Relaxed structures: InAlO3

Films of InAlO3 with (11-20) faces were cut to different thicknesses. Each has the bulk's composition, and bare surfaces. Indices refer to the conventional cell of the ordered crystal (R3m). The in-plane lattice was held at the bulk's, and all atoms relaxed.

The (11-20) surface of InAlO3 (R3m), 4.9 Å film, relaxed in PBEsol (VASP):
15
Lattice="6.2741 0 0 -1.6795 5.3659 0 0 0 16.2462" pbc="T T F"
O -0.528 5.275 5.941
O 2.69 3.65 6.299
In 2.063 1.633 6.451
O 5.051 2.517 6.633
Al 4.496 4.165 6.563
O 3.324 0.949 8.123
Al 5.341 1.643 8.123
O 0.904 2.307 8.123
In 1.747 4.272 8.123
O 4.052 5.129 8.123
O 5.051 2.517 9.613
Al 4.496 4.165 9.683
In 2.063 1.633 9.795
O 2.69 3.65 9.947
O -0.528 5.275 10.305

The (11-20) surface of InAlO3 (R3m), 6.5 Å film, relaxed in PBEsol (VASP):
20
Lattice="6.2741 0 0 -1.6795 5.3659 0 0 0 17.8693" pbc="T T F"
O 0.726 0.133 5.774
O 2.678 3.553 6.391
In 1.879 1.6 6.468
Al 4.427 4.228 6.613
O 5.383 2.805 6.81
O 3.483 0.963 7.812
Al 5.371 1.601 8.086
In 1.638 4.202 8.138
O 4.02 5.095 8.201
O 0.963 2.08 8.355
O 0.123 4.763 9.514
In 2.477 1.519 9.731
O 4.859 2.412 9.668
Al 4.531 4.284 9.784
O 2.643 3.646 10.057
O 6.223 0.122 11.059
Al 5.267 1.545 11.256
In 1.039 4.283 11.401
O 3.518 0.87 11.478
O -0.114 2.816 12.095

The (11-20) surface of InAlO3 (R3m), 8.1 Å film, relaxed in PBEsol (VASP):
25
Lattice="6.2741 0 0 -1.6795 5.3659 0 0 0 19.4925" pbc="T T F"
O 0.726 0.164 5.742
In 1.919 1.615 6.439
O 2.643 3.611 6.383
Al 4.37 4.318 6.632
O 5.306 2.903 6.931
O 3.448 0.909 7.835
Al 5.377 1.618 8.125
In 1.415 4.174 8.084
O 4.137 5.198 8.22
O 0.951 2.082 8.273
In 2.423 1.517 9.746
O 4.878 2.333 9.746
O 2.701 3.67 9.746
Al 4.499 4.233 9.746
O 0.072 4.738 9.746
O 0.951 2.082 11.22
O 4.137 5.198 11.272
Al 5.377 1.618 11.367
In 1.415 4.174 11.408
O 3.448 0.909 11.657
O 5.306 2.903 12.562
Al 4.37 4.318 12.861
In 1.919 1.615 13.053
O 2.643 3.611 13.109
O 0.726 0.164 13.751

The (11-20) surface of InAlO3 (R3m), 9.7 Å film, relaxed in PBEsol (VASP):
30
Lattice="6.2741 0 0 -1.6795 5.3659 0 0 0 21.1156" pbc="T T F"
O -0.295 5.181 6.26
O 2.647 3.764 6.355
In 2.159 1.725 6.543
O 5.025 2.633 6.744
Al 4.439 4.255 6.716
In 1.234 4.318 7.955
O 3.435 1.008 8.076
Al 5.28 1.628 8.158
O 0.836 2.207 8.156
O 4.095 5.217 8.211
O 2.594 3.704 9.692
O -0.051 4.825 9.687
In 2.153 1.596 9.792
O 4.955 2.463 9.777
Al 4.406 4.256 9.758
In 1.313 4.279 11.324
O 4.115 5.146 11.338
O 3.434 1.022 11.424
Al 5.246 1.573 11.357
O 0.789 2.142 11.428
O 4.934 2.534 12.904
O 2.595 3.691 13.039
Al 4.44 4.311 12.957
O -0.004 4.89 12.959
In 2.074 1.635 13.16
Al 5.278 1.572 14.4
O 4.185 5.316 14.372
In 1.319 4.408 14.572
O 3.487 1.081 14.761
O 0.545 2.498 14.855
